Relaxed structures: CdAl2S4

In CdAl2S4, one Cd atom in 4 was replaced by Zn, In or Bi. All runs used one cell of 28 atoms, in which the atoms and the lattice relaxed.

CdAl2S4 (I41/amd), relaxed in PBEsol (VASP):
{"group": "I4_1/amd", "origin": 2, "cell": {"a": 7.253, "c": 10.246}, "sites": [["Al", "8c", 0, 0, 0], ["Cd", "4b", 0, 0.25, 0.375], ["S", "16h", 0, 0.0285, 0.7642]]}

Zn substituting for Cd in CdAl2S4 (I41/amd), 1 in 4, relaxed in PBEsol (VASP):
{"group": "P-4m2", "cell": {"a": 7.201, "c": 10.189}, "sites": [["Al", "4j", 0, 0.2527, 0.8785], ["Al", "4k", 0.2525, 0.5, 0.6287], ["Cd", "1d", 0, 0, 0.5], ["Cd", "2g", 0, 0.5, 0.2492], ["S", "4j", 0, 0.2207, 0.1118], ["S", "4j", 0, 0.2794, 0.6426], ["S", "4k", 0.2325, 0.5, 0.8685], ["S", "4k", 0.2769, 0.5, 0.3902], ["Zn", "1b", 0.5, 0.5, 0]]}

In substituting for Cd in CdAl2S4 (I41/amd), 1 in 4, spin-polarized, relaxed in PBEsol (VASP):
{"group": "P-4m2", "cell": {"a": 7.289, "c": 10.228}, "sites": [["Al", "4j", 0, 0.2459, 0.874], ["Al", "4k", 0.2489, 0.5, 0.6231], ["Cd", "1d", 0, 0, 0.5], ["Cd", "2g", 0, 0.5, 0.2511], ["In", "1b", 0.5, 0.5, 0], ["S", "4j", 0, 0.222, 0.1112], ["S", "4j", 0, 0.2786, 0.6385], ["S", "4k", 0.2157, 0.5, 0.8611], ["S", "4k", 0.2799, 0.5, 0.3877]]}

Bi substituting for Cd in CdAl2S4 (I41/amd), 1 in 4, relaxed in PBEsol (VASP):
{"group": "P-4m2", "cell": {"a": 7.304, "c": 10.396}, "sites": [["Al", "4j", 0, 0.2432, 0.8701], ["Al", "4k", 0.2464, 0.5, 0.6191], ["Bi", "1b", 0.5, 0.5, 0], ["Cd", "1d", 0, 0, 0.5], ["Cd", "2g", 0, 0.5, 0.2511], ["S", "4j", 0, 0.2239, 0.109], ["S", "4j", 0, 0.2763, 0.6364], ["S", "4k", 0.2082, 0.5, 0.8505], ["S", "4k", 0.2798, 0.5, 0.3885]]}
